Hexagonal La2Pb from first principles

The starting structure is that of La2In (P6_3/mmc), with In replaced by Pb.

We optimised the atoms and lattice with plane-wave PBE, keeping the symmetry. For comparison we relaxed it with the machine-learned potential PET-OMat-S and r2SCAN.

Computing times, on virtual CPUs of a shared Intel Xeon (Granite Rapids) server
Method | k-points | One run
PBE | 8×8×5 | 64 s on 1 CPU
r2SCAN | 8×8×5 | 41 s on 1 CPU
PET-OMat-S | n/a | under 1 s on 1 CPU
One run is the wall time to compute the 6-atom cell from scratch, at fixed geometry with those k-points, plus any analysis of its bands, orbitals and charges, which differs between methods.

The density of states is a broadened average over interpolated bands, and can be 20% or more from the value at the Fermi level itself.

Property | PBE | PET-OMat-S | r2SCAN
Formation energy (eV/atom) | −0.469 | −0.504 | −0.615
Volume per atom (Å³) | 33.33 | 33.19 | 33.11
Bulk modulus (GPa) | 44 | 45 | n/a
Density of states at E_F (states/eV per atom) | 1.82 | n/a | 1.63
Shear modulus (GPa) | 17 | 18 | n/a
Highest phonon at Γ (cm⁻¹) | 107 | 112 | 107

It has no band gap in PBE, and the states at the Fermi level are mainly La d.

At 0 K, PBE finds no imaginary vibration at the zone centre, though r2SCAN finds it unstable, with imaginary vibration at the zone centre (down to 74i cm⁻¹).

The crystal is hexagonal (P63/mmc). Its primitive cell in extended XYZ format, in Å:
6
Lattice="5.7631 0 0 -2.8816 4.991 0 0 0 6.9534" pbc="T T T"
La 0 0 0
La 0 0 3.477
La 2.882 1.664 1.738
La 0 3.327 5.215
Pb 0 3.327 1.738
Pb 2.882 1.664 5.215